Relaxed structures: WMoSe2Te2

In WMoSe2Te2, one W atom in 4 was replaced by V or Nb. All runs used one cell of 24 atoms, in which the atoms and the lattice relaxed.

V substituting for W in WMoSe2Te2 (P3m1), 1 in 4, relaxed in r2SCAN+D3(BJ) (VASP):
{"group": "P3m1", "cell": {"a": 6.858, "c": 13.431}, "sites": [["Mo", "1c", "2/3", "1/3", 0.7677], ["Mo", "3d", 0.1667, 0.3334, 0.7674], ["Se", "1a", 0, 0, 0.886], ["Se", "1c", "2/3", "1/3", 0.1133], ["Se", "3d", 0.0005, 0.5002, 0.8862], ["Se", "3d", 0.1636, 0.3272, 0.117], ["Te", "1a", 0, 0, 0.6296], ["Te", "1c", "2/3", "1/3", 0.3696], ["Te", "3d", 0.1647, 0.3294, 0.3686], ["Te", "3d", 0.5001, 0.0001, 0.6296], ["V", "1a", 0, 0, 0.2322], ["W", "3d", 0.5002, 0.0005, 0.2316]]}
